Relaxed structures: Ga3Al2PAs4

In Ga3Al2PAs4, one As atom in 12 (site 4 of 4) was replaced by S, Ge or Te. All runs used one cell of 30 atoms, in which the atoms and the lattice relaxed.

S substituting for As (site 4 of 4) in Ga3Al2PAs4 (P1), 1 in 12, relaxed in r2SCAN:
30
Lattice="1.5374 -3.9646 -5.4197 -1.527 -7.9353 5.4271 -8.823 1.9944 -5.4238" pbc="T T T"
Al -6.126 -3.944 -7.614
Ga -2.224 -3.954 -6.51
As -6.543 -5.93 -6.25
As -6.548 -1.976 -6.237
As -2.656 -5.953 -5.14
As -2.657 -1.968 -5.117
Ga -4.978 -5.938 -4.366
Ga -4.981 -1.984 -4.349
As 1.129 -5.938 -4.075
Ga -1.164 -5.946 -3.195
Ga -1.167 -1.989 -3.169
As -5.326 -7.91 -2.961
As -5.356 -3.973 -2.966
As -5.329 0.004 -2.971
Al -7.66 -7.938 -2.176
Al -7.685 -3.954 -2.184
P -1.542 -7.918 -1.895
P -1.536 -3.983 -1.885
Ga -3.76 -7.951 -1.09
Ga -3.764 -3.948 -1.118
As -8.053 -5.942 -0.819
Al -0.049 -7.948 -0.042
Al -0.054 -3.961 -0.032
S -4.178 -5.949 0.29
Ga -6.513 -5.945 1.088
As -0.422 -5.955 1.339
As -0.4 -9.917 1.36
Ga -2.688 -5.954 2.267
P -3.065 -7.934 3.53
Al -1.571 -7.923 5.384

S substituting for As (site 4 of 4) in Ga3Al2PAs4 (P1), 1 in 12, relaxed in PBEsol:
30
Lattice="1.5377 -3.9598 -5.4116 -1.531 -7.9207 5.4143 -8.81 1.9862 -5.4073" pbc="T T T"
Al -6.113 -3.939 -7.602
Ga -2.213 -3.951 -6.495
As -6.536 -5.923 -6.239
As -6.537 -1.98 -6.215
As -2.653 -5.946 -5.129
As -2.651 -1.969 -5.105
Ga -4.972 -5.93 -4.361
Ga -4.97 -1.987 -4.334
As 1.122 -5.926 -4.073
Ga -1.164 -5.936 -3.188
Ga -1.167 -1.989 -3.158
As -5.317 -7.898 -2.957
As -5.35 -3.973 -2.955
As -5.314 -0.001 -2.961
Al -7.649 -7.93 -2.171
Al -7.681 -3.951 -2.181
P -1.546 -7.906 -1.899
P -1.537 -3.979 -1.884
Ga -3.756 -7.934 -1.083
Ga -3.758 -3.948 -1.107
As -8.039 -5.936 -0.811
Al -0.055 -7.938 -0.05
Al -0.057 -3.953 -0.036
S -4.174 -5.94 0.29
Ga -6.496 -5.937 1.09
As -0.436 -5.947 1.329
As -0.41 -9.901 1.358
Ga -2.697 -5.942 2.258
P -3.068 -7.92 3.516
Al -1.572 -7.903 5.366

Ge substituting for As (site 4 of 4) in Ga3Al2PAs4 (P1), 1 in 12, relaxed in r2SCAN:
30
Lattice="1.5431 -3.9834 -5.4112 -1.5354 -7.9621 5.4099 -8.8265 1.996 -5.4014" pbc="T T T"
Al -6.135 -3.981 -7.572
Ga -2.23 -3.979 -6.504
As -6.539 -5.976 -6.217
As -6.547 -1.984 -6.222
Al 1.469 -3.984 -5.439
As -2.652 -5.977 -5.136
As -2.656 -1.988 -5.138
Ga -4.967 -5.976 -4.329
Ga -4.971 -1.978 -4.341
As 1.123 -5.978 -4.06
Ga -1.174 -5.976 -3.175
Ga -1.175 -1.983 -3.182
As -5.35 -7.972 -2.958
As -5.329 -3.976 -2.959
As -5.362 0.006 -2.963
Al -7.668 -7.947 -2.165
Al -7.652 -3.982 -2.163
P -1.524 -7.975 -1.899
P -1.527 -3.976 -1.898
Ga -3.75 -7.931 -1.082
Ga -3.751 -4.004 -1.067
As -8.112 -5.965 -0.804
Al -0.049 -7.959 -0.035
Al -0.054 -3.985 -0.029
Ge -4.204 -5.977 0.28
Ga -6.483 -5.965 1.044
As -0.415 -9.949 1.346
As -0.399 -5.976 1.356
Ga -2.715 -5.972 2.196
P -3.079 -7.96 3.516

Ge substituting for As (site 4 of 4) in Ga3Al2PAs4 (P1), 1 in 12, relaxed in PBEsol:
30
Lattice="1.5437 -3.9761 -5.4076 -1.5323 -7.9519 5.4105 -8.8019 1.9978 -5.3937" pbc="T T T"
Al -6.113 -3.971 -7.562
Ga -2.217 -3.972 -6.491
As -6.516 -5.963 -6.205
As -6.528 -1.974 -6.215
Al 1.466 -3.977 -5.434
As -2.638 -5.967 -5.132
As -2.644 -1.981 -5.136
Ga -4.948 -5.965 -4.32
Ga -4.956 -1.972 -4.337
As 1.12 -5.969 -4.055
Ga -1.171 -5.967 -3.166
Ga -1.173 -1.979 -3.176
As -5.305 -3.965 -2.956
As -5.341 0.011 -2.958
As -5.325 -7.958 -2.949
Al -7.644 -7.93 -2.158
Al -7.627 -3.973 -2.158
P -1.518 -7.963 -1.899
P -1.523 -3.968 -1.903
Ga -3.734 -7.919 -1.073
Ga -3.737 -4.001 -1.061
As -8.086 -5.951 -0.793
Al -0.051 -7.946 -0.035
Al -0.06 -3.98 -0.031
Ge -4.186 -5.965 0.282
Ga -6.465 -5.956 1.054
As -0.417 -9.932 1.348
As -0.405 -5.966 1.358
Ga -2.714 -5.968 2.207
P -3.071 -7.949 3.517

Te substituting for As (site 4 of 4) in Ga3Al2PAs4 (P1), 1 in 12, relaxed in r2SCAN:
30
Lattice="1.5549 -4.0176 -5.4624 -1.5594 -8.0146 5.446 -8.8673 1.9946 -5.4312" pbc="T T T"
Al -6.179 -4.032 -7.625
Ga -2.237 -4.012 -6.552
As -6.581 -6.033 -6.269
As -6.59 -2.018 -6.281
Al 1.473 -4.021 -5.481
As -2.661 -6.001 -5.171
As -2.672 -2.04 -5.154
Ga -4.995 -6.022 -4.39
Ga -5.021 -2.002 -4.396
As 1.14 -6.028 -4.105
As -9.234 -4.016 -4.089
Ga -1.158 -6.018 -3.213
Ga -1.154 -2.004 -3.203
As -5.417 -8.011 -2.995
As -5.385 -4.012 -3.022
As -5.402 -0.04 -2.958
Al -7.743 -8.027 -2.174
Al -7.697 -4.004 -2.17
P -1.512 -8.012 -1.907
P -1.503 -4.009 -1.931
Ga -3.757 -8.2 -1.211
Ga -3.74 -3.829 -1.232
As -8.187 -6.014 -0.843
Al -0.044 -8.024 -0.028
Al -0.054 -3.999 -0.041
Te -4.22 -6.01 0.287
Ga -6.782 -6.033 1.144
As -0.42 -10.022 1.342
Ga -2.557 -6.028 2.43
P -3.111 -8.046 3.562

Te substituting for As (site 4 of 4) in Ga3Al2PAs4 (P1), 1 in 12, relaxed in PBEsol:
30
Lattice="1.556 -4.0104 -5.4559 -1.5597 -7.9975 5.4376 -8.8539 1.9903 -5.4187" pbc="T T T"
Al -6.164 -4.024 -7.614
Ga -2.227 -4.003 -6.541
As -6.571 -6.02 -6.255
As -6.578 -2.015 -6.265
Al 1.472 -4.013 -5.479
As -2.654 -5.989 -5.163
As -2.665 -2.038 -5.141
Ga -4.984 -6.009 -4.384
Ga -5.01 -1.999 -4.386
As 1.137 -6.016 -4.1
As -9.226 -4.008 -4.079
Ga -1.155 -6.007 -3.209
Ga -1.149 -2.002 -3.195
As -5.403 -7.992 -2.989
As -5.374 -4.006 -3.016
As -5.389 -0.043 -2.949
Al -7.728 -8.011 -2.169
Al -7.685 -3.994 -2.165
P -1.511 -7.994 -1.908
P -1.501 -4.004 -1.932
Ga -3.749 -8.181 -1.202
Ga -3.732 -3.825 -1.225
As -8.176 -6.002 -0.839
Al -0.047 -8.008 -0.032
Al -0.056 -3.99 -0.044
Te -4.217 -5.997 0.288
Ga -6.771 -6.021 1.146
As -0.423 -10.003 1.339
Ga -2.561 -6.015 2.425
P -3.112 -8.03 3.552
